Relaxed structures: MgCd

The amount of In in strained MgCd was varied, by putting it in place of one Cd atom (site 2 of 3) in cells of 24 and 12 atoms. In each cell the atoms and the lattice normal to the strained plane relaxed.

MgCd (P3m1), under +1.5% of biaxial strain in the (0001) plane, relaxed in PBE (VASP):
{"group": "P3m1", "cell": {"a": 3.273, "c": 14.585}, "sites": [["Cd", "1a", 0, 0, 0.3332], ["Cd", "1c", "2/3", "1/3", 0.1639], ["Cd", "1c", "2/3", "1/3", 0.8352], ["Mg", "1a", 0, 0, 0], ["Mg", "1a", 0, 0, 0.6699], ["Mg", "1c", "2/3", "1/3", 0.4977]]}

In substituting for Cd (site 2 of 3) in MgCd (P3m1), under +1.5% of biaxial strain in the (0001) plane, 8.33% In, relaxed in PBE (VASP):
{"group": "P3m1", "cell": {"a": 6.546, "c": 14.743}, "sites": [["Cd", "1a", 0, 0, 0.1642], ["Cd", "1a", 0, 0, 0.8351], ["Cd", "3d", 0.0034, 0.5017, 0.1616], ["Cd", "3d", 0.1676, 0.3352, 0.3336], ["Cd", "3d", 0.5007, 0.0014, 0.8352], ["In", "1c", "2/3", "1/3", 0.3319], ["Mg", "1a", 0, 0, 0.4983], ["Mg", "1c", "2/3", "1/3", 0.6708], ["Mg", "1c", "2/3", "1/3", 0.9991], ["Mg", "3d", 0.0012, 0.5006, 0.4999], ["Mg", "3d", 0.1664, 0.3329, 0.9985], ["Mg", "3d", 0.1667, 0.3335, 0.6714]]}

In substituting for Cd (site 2 of 3) in MgCd (P3m1), under +1.5% of biaxial strain in the (0001) plane, 16.7% In, relaxed in PBE (VASP):
12
Lattice="-3.2729 0 0 1.6365 -2.8345 0 0 0 29.934" pbc="T T T"
Cd -1.636 -0.945 2.328
In 0 0 4.995
Mg -1.636 -0.945 7.594
Mg 0 0 10.136
Cd -1.636 -0.945 12.575
Mg 0 0 15.016
Cd -1.636 -0.945 17.451
Cd 0 0 19.953
Mg -1.636 -0.945 22.386
Mg 0 0 24.938
Cd -1.636 -0.945 27.385
Mg 0 0 29.814
